K2Ca2AsP (P4mm)

K2Ca2AsP was modelled from Na2Ca2AsSb (P4mm; itself made from RbCaAs by substitution) by replacing Na by Hg, then replacing Hg by K, then replacing Sb by P.

How was it computed?
We optimised the atoms and lattice with plane-wave PBE in VASP, keeping the symmetry. We then ran G0W0@PBE (ABINIT) and the hybrid PBE0@PBE (GPAW) on the result. For comparison we relaxed it with the machine-learned potential MACE-MPA-0.

Computing times, on virtual CPUs of a shared server
Method | k-points | One run
PBE (VASP) | 5×5×3 | not given
PBE0@PBE (GPAW) | 3×3×2 | 33 s on 2 CPUs
G0W0@PBE (ABINIT) | 2×2×1 | not given
MACE-MPA-0 | n/a | under 1 s on 1 CPU
One run is the wall time to compute the 6-atom cell from scratch, at fixed geometry with those k-points, plus any analysis of its bands, orbitals and charges, which differs between methods.

The G0W0@PBE gap is rough, as its k-mesh is coarse. The formation energy's elemental references include orthorhombic P.

Where are the atoms?
The crystal is tetragonal (P4mm). Its primitive cell in extended XYZ format, in Å:
6
Lattice="5.0845 0 0 0 5.0845 0 0 0 7.6318" pbc="T T T"
K 0 0 2.9
K 2.542 2.542 4.758
Ca 2.542 0 7.593
Ca 0 2.542 7.593
As 2.542 2.542 1.475
P 0 0 6.207

What does the calculation predict?
Property | Method and value
Band gap (eV) | PBE gives 1.47, G0W0@PBE gives 2.07, PBE0@PBE gives 2.76
Formation energy (eV/atom) | PBE gives −0.828, MACE-MPA-0 gives −0.826
Volume per atom (Å³) | PBE gives 32.88, MACE-MPA-0 gives 31.90
Mean static permittivity | PBE gives 16.5
Bulk modulus (GPa) | PBE gives 23, MACE-MPA-0 gives 23
Harmonic-mean electron mass (m_e) | PBE gives 0.255
Mean electronic permittivity | PBE gives 5.72
Shear modulus (GPa) | PBE gives 11, MACE-MPA-0 gives 10
Debye temperature from elasticity (K) | PBE gives 230, MACE-MPA-0 gives 221

In PBE the gap is indirect; the valence edge is mainly As p.

What is known of its stability?
At 0 K, PBE finds no imaginary vibration at the zone centre.